Relaxed structures: CdTe

Hydrostatic pressure was applied to CdTe. The atoms and the lattice relaxed at each pressure.

CdTe (F-43m), at 1.5 GPa, relaxed in PBEsol (Quantum ESPRESSO):
{"group": "F-43m", "cell": {"a": 6.421}, "sites": [["Cd", "4a", 0, 0, 0], ["Te", "4c", 0.25, 0.25, 0.25]]}

CdTe (F-43m), at 3 GPa, relaxed in PBEsol (Quantum ESPRESSO):
{"group": "F-43m", "cell": {"a": 6.359}, "sites": [["Cd", "4a", 0, 0, 0], ["Te", "4c", 0.25, 0.25, 0.25]]}

CdTe (F-43m), at 6 GPa, relaxed in PBEsol (Quantum ESPRESSO):
{"group": "F-43m", "cell": {"a": 6.257}, "sites": [["Cd", "4a", 0, 0, 0], ["Te", "4c", 0.25, 0.25, 0.25]]}
